Relaxed structures: TiN

In TiN, one N atom in 18 was replaced by C or O. All runs used one cell of 36 atoms, in which the atoms and the lattice relaxed.

C substituting for N in TiN (P63/mmc), 1 in 18, relaxed in PBEsol (VASP):
{"group": "R-3m", "cell": {"a": 8.753, "c": 15.201}, "sites": [["C", "3a", 0, 0, 0], ["N", "3b", 0, 0, 0.5], ["N", "6c", 0, 0, 0.167], ["N", "6c", 0, 0, "1/3"], ["N", "18f", 0, 0.3348, 0], ["N", "18g", 0, 0.332, 0.5], ["Ti", "18h", 0.1098, 0.5549, 0.5845], ["Ti", "18h", 0.1109, 0.2217, 0.5837], ["Ti", "18h", 0.111, 0.5555, 0.9165]]}

O substituting for N in TiN (P63/mmc), 1 in 18, relaxed in r2SCAN (VASP):
{"group": "R-3m", "cell": {"a": 8.79, "c": 15.387}, "sites": [["N", "3b", 0, 0, 0.5], ["N", "6c", 0, 0, 0.1651], ["N", "6c", 0, 0, 0.3333], ["N", "18f", 0, 0.3316, 0], ["N", "18g", 0, 0.3336, 0.5], ["O", "3a", 0, 0, 0], ["Ti", "18h", 0.1081, 0.5541, 0.5806], ["Ti", "18h", 0.1107, 0.5554, 0.2497], ["Ti", "18h", 0.111, 0.222, 0.2503]]}

O substituting for N in TiN (P63/mmc), 1 in 18, relaxed in PBE (CP2K):
{"group": "R-3m", "cell": {"a": 8.82, "c": 15.423}, "sites": [["N", "3b", 0, 0, 0.5], ["N", "6c", 0, 0, 0.1652], ["N", "6c", 0, 0, 0.3333], ["N", "18f", 0, 0.3317, 0], ["N", "18g", 0, 0.3336, 0.5], ["O", "3a", 0, 0, 0], ["Ti", "18h", 0.1079, 0.554, 0.5806], ["Ti", "18h", 0.1106, 0.5553, 0.2498], ["Ti", "18h", 0.1109, 0.2218, 0.2502]]}
